Relaxed structures: NbFeSe2

In NbFeSe2, one Fe atom in 8 was replaced by Mn or Ru. All runs used one cell of 32 atoms, in which the atoms and the lattice relaxed.

NbFeSe2 (P21/c), spin-polarized, relaxed in rVV10:
{"group": "P2_1/c", "cell": {"a": 7.633, "b": 6.141, "c": 7.91, "beta": 118.41}, "sites": [["Fe", "4e", 0.121, 0.142, 0.0623], ["Nb", "4e", 0.0284, 0.5284, 0.8248], ["Se", "4e", 0.2283, 0.7488, 0.6527], ["Se", "4e", 0.316, 0.2379, 0.9012]]}

Mn substituting for Fe in NbFeSe2 (P21/c), 1 in 8, spin-polarized, relaxed in rVV10:
32
Lattice="4.0187 -0.0031 6.8887 -7.6293 6.1429 0.1478 -7.6316 -6.146 0.1548" pbc="T T T"
Mn -6.871 -5.257 0.612
Fe -6.935 0.875 0.572
Se -2.747 -1.471 0.719
Se -10.395 -1.477 0.886
Se -6.448 -1.53 1.197
Se -6.438 4.593 1.209
Nb -8.473 -3.272 1.412
Nb -8.475 2.892 1.395
Nb -0.962 -0.176 2.282
Nb -8.602 -0.174 2.435
Se -3.002 1.538 2.474
Se -10.635 1.546 2.624
Se -6.675 1.587 2.934
Se -6.676 -4.545 2.986
Fe -2.518 -2.19 3.091
Fe -10.155 -2.19 3.245
Fe -1.135 2.204 3.93
Fe -8.759 2.202 4.075
Se -4.586 -1.611 4.267
Se -4.586 4.535 4.272
Se -0.616 -1.551 4.56
Se -8.257 -1.549 4.706
Nb -2.66 0.16 4.745
Nb -10.297 0.163 4.9
Nb -2.755 -2.892 5.793
Nb -2.767 3.257 5.8
Se -4.791 -4.623 6.002
Se -4.792 1.525 5.995
Se -0.855 1.46 6.281
Se -8.45 1.473 6.414
Fe -4.303 -0.885 6.621
Fe -4.263 5.281 6.628

Ru substituting for Fe in NbFeSe2 (P21/c), 1 in 8, spin-polarized, relaxed in rVV10:
32
Lattice="4.0288 0.0041 6.9067 -7.6321 6.1433 0.1455 -7.6585 -6.1758 0.153" pbc="T T T"
Ru -6.972 -5.309 0.528
Fe -6.954 0.851 0.572
Se -2.796 -1.48 0.769
Se -10.412 -1.487 0.907
Se -6.462 -1.547 1.207
Se -6.423 4.547 1.217
Nb -8.494 -3.274 1.386
Nb -8.498 2.874 1.389
Nb -0.951 -0.179 2.302
Nb -8.598 -0.19 2.447
Se -2.98 1.543 2.488
Se -10.644 1.52 2.628
Se -6.682 1.583 2.932
Se -6.688 -4.558 3.003
Fe -2.512 -2.215 3.106
Fe -10.116 -2.224 3.256
Fe -1.112 2.193 3.967
Fe -8.771 2.172 4.083
Se -4.557 4.533 4.233
Se -4.571 -1.58 4.272
Se -0.616 -1.553 4.567
Se -8.28 -1.563 4.746
Nb -2.648 0.167 4.769
Nb -10.317 0.164 4.936
Nb -2.765 -2.911 5.807
Nb -2.768 3.248 5.815
Se -4.835 -4.579 5.956
Se -4.799 1.515 6.014
Se -0.852 1.462 6.324
Se -8.399 1.515 6.42
Fe -4.322 -0.89 6.643
Fe -4.394 5.195 6.592
